Relaxed structures: In2PAs

In In2PAs, every In atom was replaced by Al, Ga or Sb. Each began in the structure of In2PAs, and the atoms and the lattice relaxed within its symmetry.

Ga2PAs (P213), relaxed in PBE (VASP):
{"group": "P2_13", "cell": {"a": 6.897}, "sites": [["As", "4a", 0.1422, 0.3578, 0.6422], ["Ga", "4a", 0.1534, 0.8466, 0.3466], ["Ga", "4a", 0.1645, 0.6645, 0.8355], ["P", "4a", 0.1391, 0.1391, 0.1391]]}

Sb2PAs (P213), unstable to distortion according to a learned potential, relaxed in PBE (VASP):
{"group": "P2_13", "cell": {"a": 7.757}, "sites": [["As", "4a", 0.1804, 0.3196, 0.6804], ["P", "4a", 0.1702, 0.1702, 0.1702], ["Sb", "4a", 0.1177, 0.8823, 0.3823], ["Sb", "4a", 0.138, 0.638, 0.862]]}

Ga2PAs (P213), held on the lattice of In2PAs, relaxed in PBE (VASP):
{"group": "P2_13", "cell": {"a": 7.423}, "sites": [["As", "4a", 0.1439, 0.3561, 0.6439], ["Ga", "4a", 0.161, 0.839, 0.339], ["Ga", "4a", 0.1689, 0.6689, 0.8311], ["P", "4a", 0.1443, 0.1443, 0.1443]]}
